Tetragonal Sr4SnP from first principles

The starting structure is a calculated one from the Alexandria database (agm003756557).

The geometry is from r2SCAN (our DFT code, 500 eV cutoff) under symmetry constraints. Values from PBEsol (our DFT code) and the machine-learned potential SevenNet-0 follow a separate relaxation.

Computing times, on virtual CPUs of a shared AMD EPYC server
Method | k-points | One run
r2SCAN (our DFT code) | 7×7×5 | 42 s on 1 CPU
r2SCAN (VASP) | 7×7×5 | not given
PBEsol (our DFT code) | 7×7×5 | 24 s on 1 CPU
r2SCAN+D3(BJ)-ATM+SOC (our DFT code) | 7×7×5 | 52 s on 2 CPUs
MS-B86bl (VASP) | 7×7×5 | not given
HSE06 (our DFT code) | 7×7×5 | 32 s on 6 CPUs
HSE12 (our DFT code) | 7×7×5 | 40 s on 6 CPUs
SevenNet-0 | n/a | under 1 s on 1 CPU
One run is the wall time to compute the 6-atom cell from scratch, at fixed geometry with those k-points, plus any analysis of its bands, orbitals and charges, which differs between methods.

The formation energy's elemental references include orthorhombic P. The density of states is a broadened average over interpolated bands, and can be 20% or more from the value at the Fermi level itself.

{"space_group": "P4/mmm (No. 123)", "abc_angstrom": [5.392, 5.392, 7.644], "angles": [90, 90, 90], "sites": [["P", "1d", 0.5, 0.5, 0.5], ["Sr", "4i", 0, 0.5, 0.2645], ["Sn", "1a", 0, 0, 0]]}

Formation energy (eV/atom): r2SCAN gives −0.853, PBEsol gives −0.721, SevenNet-0 gives −0.758
Volume per atom (Å³): r2SCAN gives 37.05, PBEsol gives 35.76, SevenNet-0 gives 38.13
Bulk modulus (GPa): PBEsol gives 32, SevenNet-0 gives 30
Density of states at E_F (states/eV per atom): r2SCAN gives 0.41, PBEsol gives 0.45
Shear modulus (GPa): PBEsol gives 17, SevenNet-0 gives 9
Debye temperature from elasticity (K): PBEsol gives 212, SevenNet-0 gives 156
Highest phonon at Γ (cm⁻¹): PBEsol gives 186, SevenNet-0 gives 143

It has no band gap in r2SCAN, and the states at the Fermi level are mainly Sr d. It has none in HSE06 or HSE12 either.

At 0 K, PBEsol finds no imaginary vibration at the zone centre, though SevenNet-0 finds a vibration that is very soft or unstable.